Trigonal Mn5NiCu4 from first principles

Mn5NiCu4 was derived from Co5NiCu4 (P3m1; itself made from Co by substitution) by replacing Co by Mn.

How was it computed?
We optimised the atoms and lattice with plane-wave PBEsol in our DFT code, keeping the symmetry. For comparison we relaxed it with the machine-learned potential SevenNet-0.

Computing times, on virtual CPUs of a shared AMD EPYC server
Method | k-points | One run
PBEsol (our DFT code) | 15×15×2 | 2.1 min on 2 CPUs
r2SCAN (our DFT code) | 15×15×2 | 3.1 min on 1 CPU
SevenNet-0 | n/a | under 1 s on 1 CPU
One run is the wall time to compute the 10-atom cell from scratch, at fixed geometry with those k-points, plus any analysis of its bands, orbitals and charges, which differs between methods.

The formation energy's elemental references include antiferromagnetic fcc Mn. Bulk Mn5NiCu4 was computed with parallel spins. At its relaxed geometry under PBEsol, the lower of two antiparallel starts ends about 95 meV per magnetic atom lower, so the moment, gap and stability given are not the ground state's. A review of the runs doubts the spin moment per atom from PBEsol (our DFT code), as the run may have ended in a false, metastable or unconverged electronic or spin state.

Where are the atoms?
The crystal is trigonal (P3m1). Its primitive cell in fractional coordinates:
a, b, c = 2.472, 2.472, 20.627 Å; α, β, γ = 90°, 90°, 120°
Mn 0.3333 0.6667 0.246
Mn 0.6667 0.3333 0.5534
Mn 0.6667 0.3333 0.7595
Mn 0.3333 0.6667 0.8516
Mn 0.6667 0.3333 0.9478
Ni 0.3333 0.6667 0.0423
Cu 0.6667 0.3333 0.1436
Cu 0.6667 0.3333 0.3484
Cu 0.3333 0.6667 0.4508
Cu 0.3333 0.6667 0.6565

What does the calculation predict?
Method | Formation energy (eV/atom) | Spin moment per atom (μB) | Volume per atom (Å³) | Bulk modulus (GPa)
PBEsol | 0.137 | 0.33 | 10.91 | n/a
SevenNet-0 | 0.183 | n/a | 11.43 | 165

It has no band gap in PBEsol, and the states at the Fermi level are mainly Mn d. In VASP, PBEsol converged to another spin state. r2SCAN in our DFT code disagrees on the spin moment per atom, giving 1.98 μB. The hybrid HSEsol in our DFT code has no result, as its electronic state failed the program's own checks. The hybrid HSE06 in our DFT code has no result, as its electronic state failed the program's own checks.

What is known of its stability?
At 0 K, SevenNet-0 finds no imaginary vibration at the zone centre. In PBEsol it is unstable against its elements.